Monoclinic In2NbBr6 from first principles

In2NbBr6 was modelled from Tl2NbBr6 (C2/m) by replacing Tl by In.

r2SCAN: meta-GGA DFT (VASP), gave the structure
PBEsol: plane-wave DFT (VASP), relaxed for itself
MACE-MPA-0: machine-learned potential, relaxed for itself

Computing times, on virtual CPUs of a shared Intel Xeon server
Method | k-points | One run
r2SCAN (VASP) | 5×5×5 | not given
r2SCAN (GPAW) | 5×5×5 | 4.6 min on 8 CPUs
PBEsol (VASP) | 5×5×5 | not given
LAK (VASP) | 5×5×5 | not given
MS-B86bl (VASP) | 5×5×5 | not given
MACE-MPA-0 | n/a | under 1 s on 1 CPU
PBEsol+DMFT (w2dynamics) | 6×6×6 | not given
One run is the wall time to compute the 9-atom cell from scratch, at fixed geometry with those k-points, plus any analysis of its bands, orbitals and charges, which differs between methods. DMFT's k-points and times are for primitive cells, which can have fewer atoms, and one run covers its bands and all the iterations of its loop.

A machine-learned potential finds that this structure, once disturbed, distorts and gains at least 11 meV per atom. The formation energy's elemental references include the Br2 molecule. The density of states is a broadened average over interpolated bands, and can be 20% or more from the value at the Fermi level itself.

The crystal is monoclinic (C2/m). Its primitive cell in extended XYZ format, in Å:
9
Lattice="6.2853 -3.694 -0.1247 6.2853 3.694 -0.1247 -4.4286 0 6.2448" pbc="T T T"
Br 1.669 0 1.929
Br 6.473 0 4.066
Br 3.245 -1.883 4.918
Br 4.897 1.883 1.077
Br 4.897 -1.883 1.077
Br 3.245 1.883 4.918
Nb 0 0 0
In -0.284 0 4.706
In 8.426 0 1.29

Property | r2SCAN | PBEsol | MACE-MPA-0
Formation energy (eV/atom) | −1.035 | −0.903 | −0.967
Volume per atom (Å³) | 31.77 | 29.69 | 34.37
Density of states at E_F (states/eV per atom) | 1.04 | 0.91 | n/a

It has no band gap in r2SCAN, and the states at the Fermi level are mainly Nb d. Dynamical mean-field theory (PBEsol+DMFT in w2dynamics; U = 3.1 eV and J = 0.48 eV on Nb d; a static U of 3 eV on Br p) describes the paramagnet at 600 K. Such results depend on U and J, and some true Mott insulators stay metals. The paramagnet is a bad metal, in which d electrons of Nb scatter too strongly to form quasiparticles, so it has no mass enhancement. It has unscreened d moments of up to 0.9 μB.

At 0 K, MACE-MPA-0 finds it unstable, with imaginary vibration at the zone centre (down to 26i cm⁻¹).